Relaxed structures: ZrTiVN3

The Ti and Zr atoms of ZrTiVN3 were arranged in different patterns on the sites that they share. All patterns used one cell of 12 atoms with 4 of these sites, and the atoms and the lattice relaxed.

ZrTiVN3 (P-3m1), P-3m1 order with 0% unlike pairs, relaxed in PBE (GPAW):
{"group": "P-3m1", "cell": {"a": 3.071, "c": 14.903}, "sites": [["N", "1a", 0, 0, 0], ["N", "1b", 0, 0, 0.5], ["N", "2d", "1/3", "2/3", 0.3157], ["N", "2d", "1/3", "2/3", 0.8394], ["Ti", "2d", "1/3", "2/3", 0.0835], ["V", "2c", 0, 0, 0.2382], ["Zr", "2d", "1/3", "2/3", 0.5923]]}
